Relaxed structures: As2Te3

In As2Te3, one Te atom in 18 (site 3 of 3) was replaced by Fe, Cu or Cd. All runs used one cell of 30 atoms, in which the atoms and the lattice relaxed.

Fe substituting for Te (site 3 of 3) in As2Te3 (C2/m), 1 in 18, spin-polarized, relaxed in r2SCAN+rVV10:
30
Lattice="-7.0464 -6.0594 0.1501 -7.0464 6.0594 0.1501 1.0516 0 -10.0105" pbc="T T T"
Te -0.811 0 -9.683
Te -7.818 -2.099 -9.406
Te -7.818 2.099 -9.406
As -3.407 0 -8.722
As -10.328 -1.882 -8.441
As -10.328 1.882 -8.441
Te -6.003 0 -7.115
Te -6.033 -4.073 -7.02
Te -6.033 4.073 -7.02
Te -9.575 0 -6.576
Te -2.5 -2.049 -6.486
Te -2.5 2.049 -6.486
As -4.986 -2.01 -5.584
As -4.986 2.01 -5.584
As -12.002 0 -5.404
As -1.519 0 -4.786
As -7.699 -1.712 -3.558
As -7.699 1.712 -3.558
Te -3.718 0 -3.335
Te -10.298 -1.898 -3.214
Te -10.298 1.898 -3.214
Te -7.198 -4.143 -2.648
Te -7.198 4.143 -2.648
Fe -6.903 0 -1.959
As -2.648 -1.972 -1.48
As -2.648 1.972 -1.48
As -9.448 0 -1.291
Te -5.467 -1.84 -0.493
Te -5.467 1.84 -0.493
Te -12.282 0 -0.128

Fe substituting for Te (site 3 of 3) in As2Te3 (C2/m), 1 in 18, spin-polarized, relaxed in rVV10 (doubtful):
30
Lattice="-6.845 -6.2294 0.2946 -6.845 6.2294 0.2946 1.2194 0 -10.3626" pbc="T T T"
Te -0.494 0 -9.98
Te -7.34 -2.157 -9.584
Te -7.34 2.157 -9.584
As -3.102 0 -8.916
As -9.887 -1.901 -8.518
As -9.887 1.901 -8.518
Te -5.799 0 -7.267
Te -5.84 -4.173 -7.133
Te -5.84 4.173 -7.133
Te -2.299 -2.095 -6.578
Te -2.299 2.095 -6.578
Te -9.145 0 -6.524
As -4.862 -2.058 -5.627
As -4.862 2.058 -5.627
As -11.643 0 -5.291
As -1.395 0 -4.876
As -7.313 -1.699 -3.52
As -7.313 1.699 -3.52
Te -3.718 0 -3.343
Te -10.026 -1.961 -3.12
Te -10.026 1.961 -3.12
Te -6.802 -4.235 -2.601
Te -6.802 4.235 -2.601
Fe -6.488 0 -2.036
As -2.51 -2.055 -1.504
As -2.51 2.055 -1.504
As -8.855 0 -1.237
Te -5.337 -1.85 -0.426
Te -5.337 1.85 -0.426
Te -11.992 0 0.091

Cu substituting for Te (site 3 of 3) in As2Te3 (C2/m), 1 in 18, relaxed in r2SCAN+rVV10:
30
Lattice="-7.228 -6.0359 -0.0272 -7.228 6.0359 -0.0272 0.8379 0 -9.9967" pbc="T T T"
Te -8.261 -2.021 -9.744
Te -1.046 0 -9.681
Te -8.261 2.021 -9.744
As -10.761 -2.012 -8.608
As -3.579 0 -8.57
As -10.761 2.012 -8.608
Te -6.119 -4.016 -7.131
Te -6.146 0 -7.082
Te -6.119 4.016 -7.131
Te -2.613 -1.994 -6.696
Te -9.865 0 -6.749
Te -2.613 1.994 -6.696
As -12.268 0 -5.674
As -5.016 -2.025 -5.6
As -5.016 2.025 -5.6
As -8.407 -2.079 -4.264
As -1.33 0 -4.334
As -8.407 2.079 -4.264
Te -10.91 -2.033 -3.448
Te -3.782 0 -3.364
Te -10.91 2.033 -3.448
Cu -8.036 0 -3.244
Te -7.45 -4.074 -2.845
Te -7.45 4.074 -2.845
As -10.052 0 -1.536
As -2.88 -2.007 -1.398
As -2.88 2.007 -1.398
Te -5.4 -1.991 -0.355
Te -12.533 0 -0.353
Te -5.4 1.991 -0.355

Cu substituting for Te (site 3 of 3) in As2Te3 (C2/m), 1 in 18, relaxed in rVV10:
30
Lattice="-7.1239 -6.2144 0.1681 -7.1239 6.2144 0.1681 1.0969 0 -10.2255" pbc="T T T"
Te -0.707 0 -9.827
Te -7.843 -2.094 -9.648
Te -7.843 2.094 -9.648
As -3.322 0 -8.673
As -10.404 -2.074 -8.493
As -10.404 2.074 -8.493
Te -5.924 -4.161 -7.181
Te -5.939 0 -7.21
Te -5.924 4.161 -7.181
Te -2.37 -2.066 -6.708
Te -2.37 2.066 -6.708
Te -9.477 0 -6.571
As -4.864 -2.077 -5.641
As -4.864 2.077 -5.641
As -11.944 0 -5.443
As -1.232 0 -4.4
As -8.111 -2.024 -4.07
As -8.111 2.024 -4.07
Te -3.73 0 -3.356
Te -10.68 -2.065 -3.269
Te -10.68 2.065 -3.269
Cu -7.563 0 -2.853
Te -7.176 -4.176 -2.697
Te -7.176 4.176 -2.697
As -2.785 -2.053 -1.338
As -2.785 2.053 -1.338
As -9.881 0 -1.235
Te -5.373 -2.024 -0.302
Te -5.373 2.024 -0.302
Te -12.408 0 -0.077

Cd substituting for Te (site 3 of 3) in As2Te3 (C2/m), 1 in 18, relaxed in r2SCAN+rVV10:
30
Lattice="-7.147 -6.0862 0.0516 -7.147 6.0862 0.0516 0.9378 0 -9.9831" pbc="T T T"
Te -0.977 0 -9.669
Te -8.099 -2.097 -9.59
Te -8.099 2.097 -9.59
As -3.516 0 -8.57
As -10.569 -2.013 -8.444
As -10.569 2.013 -8.444
Te -6.076 -4.097 -7.113
Te -6.1 0 -7.148
Te -6.076 4.097 -7.113
Te -2.609 -2.02 -6.665
Te -2.609 2.02 -6.665
Te -9.706 0 -6.622
As -5.036 -2.032 -5.645
As -5.036 2.032 -5.645
As -12.127 0 -5.542
As -1.222 0 -4.349
As -8.085 -2.029 -4.043
As -8.085 2.029 -4.043
Te -10.634 -1.997 -3.374
Te -3.705 0 -3.406
Te -10.634 1.997 -3.374
Te -7.3 -4.154 -2.726
Te -7.3 4.154 -2.726
Cd -7.097 0 -2.44
As -2.859 -2.006 -1.391
As -10.075 0 -1.418
As -2.859 2.006 -1.391
Te -5.417 -1.984 -0.396
Te -5.417 1.984 -0.396
Te -12.45 0 -0.261

Cd substituting for Te (site 3 of 3) in As2Te3 (C2/m), 1 in 18, relaxed in rVV10:
30
Lattice="-7.1423 -6.2475 0.1575 -7.1423 6.2475 0.1575 1.0836 0 -10.2004" pbc="T T T"
Te -0.774 0 -9.822
Te -7.917 -2.133 -9.641
Te -7.917 2.133 -9.641
As -3.384 0 -8.676
As -10.446 -2.07 -8.449
As -10.446 2.07 -8.449
Te -6.007 -4.196 -7.185
Te -6.017 0 -7.237
Te -6.007 4.196 -7.185
Te -2.459 -2.08 -6.719
Te -2.459 2.08 -6.719
Te -9.559 0 -6.566
As -4.95 -2.089 -5.668
As -4.95 2.089 -5.668
As -12.046 0 -5.464
As -1.137 0 -4.427
As -8.058 -2.105 -4.071
As -8.058 2.105 -4.071
Te -3.678 0 -3.435
Te -10.647 -2.057 -3.294
Te -10.647 2.057 -3.294
Te -7.198 -4.241 -2.679
Te -7.198 4.241 -2.679
Cd -7.034 0 -2.503
As -2.817 -2.06 -1.358
As -2.817 2.06 -1.358
As -10.046 0 -1.26
Te -5.426 -2.024 -0.334
Te -5.426 2.024 -0.334
Te -12.488 0 -0.092
